Monoclinic Tl2Rb2TeSe from first principles

Tl2Rb2TeSe was built from CsRbTe (P4/nmm) by replacing 50% of the Te by Se in an ordered pattern, then rearranging the Se and Te atoms into a pattern of space group Imm2, then replacing Cs by Tl.

The geometry is from PBEsol (GPAW, 550 eV cutoff) under symmetry constraints. Single-point runs followed with the hybrid HSE06 (VASP), r2SCAN (VASP) and the hybrid r2SCANh (VASP).

Computing times, on virtual CPUs of a shared AMD EPYC server
Method | k-points | One run
PBEsol (GPAW) | 4×4×4 | 4 min on 8 CPUs
r2SCAN (VASP) | 4×4×4 | not given
r2SCANh (VASP) | 2×2×2 | not given
HSE06 (VASP) | 2×2×2 | not given
One run is the wall time to compute the 12-atom cell from scratch, at fixed geometry with those k-points, plus any analysis of its bands, orbitals and charges, which differs between methods. Semilocal runs correct the energies, forces and stresses of r2SCANh (VASP) and HSE06 (VASP) for a coarse k-mesh, and a single run's time leaves them out.

A machine-learned potential finds that this structure, once disturbed, distorts and gains at least 33 meV per atom. Spin-orbit coupling is left out of the properties listed below, though the crystal holds Te and Tl. r2SCANh is a global hybrid on r2SCAN. The HSE06 k-mesh is coarse, which can put its gap about 0.05 eV off.

The crystal is monoclinic (C2/c). Its primitive cell in extended XYZ format, in Å:
12
Lattice="-5.5806 -0.011 7.6922 5.5806 0.011 7.6922 0.011 5.6676 -7.6922" pbc="T T T"
Rb 0.046 0.047 3.868
Rb -0.035 5.621 3.868
Rb 2.75 2.793 3.824
Rb -2.739 2.875 3.824
Se -2.79 -0.006 9.566
Se 0.006 2.834 5.818
Te 2.79 0.006 9.333
Te 0.006 2.834 -1.641
Tl -5.44 5.539 0
Tl -0.13 0.117 7.692
Tl -2.655 2.711 7.693
Tl 2.666 2.957 7.693

Band gap (eV): PBEsol gives 0.38, HSE06 gives 0.92, r2SCAN gives 0.65, r2SCANh gives 1.04
Formation energy (eV/atom): PBEsol gives −0.566
Volume per atom (Å³): PBEsol gives 40.55
Harmonic-mean electron mass (m_e): PBEsol gives 0.443, r2SCAN gives 0.454
Harmonic-mean hole mass (m_e): PBEsol gives 0.83, r2SCAN gives 0.85

In PBEsol the gap is indirect; the valence edge is mainly Te p, Se p and Tl s. The machine-learned potential MACE-MPA-0 has no result, as it relaxes the crystal to another structure.